Relaxed structures: TiGeSi

In TiGeSi, every Ti atom was replaced by Zr or Hf. Each began in the structure of TiGeSi, and the atoms and the lattice relaxed within its symmetry.

ZrGeSi (Fdd2), relaxed in PBE (Quantum ESPRESSO):
{"group": "Fdd2", "cell": {"a": 5.199, "b": 9.11, "c": 8.838}, "sites": [["Ge", "8a", 0, 0, 0.408], ["Si", "8a", 0, 0, 0.0907], ["Zr", "8a", 0, 0, 0.7514]]}

HfGeSi (Fdd2), relaxed in PBE (Quantum ESPRESSO):
{"group": "Fdd2", "cell": {"a": 5.154, "b": 9.053, "c": 8.775}, "sites": [["Ge", "8a", 0, 0, 0.4077], ["Hf", "8a", 0, 0, 0.7515], ["Si", "8a", 0, 0, 0.0908]]}

HfGeSi (Fdd2), held on the lattice of TiGeSi, relaxed in PBE (Quantum ESPRESSO):
{"group": "Fdd2", "cell": {"a": 4.939, "b": 8.693, "c": 8.455}, "sites": [["Ge", "8a", 0, 0, 0.4082], ["Hf", "8a", 0, 0, 0.7512], ["Si", "8a", 0, 0, 0.0906]]}
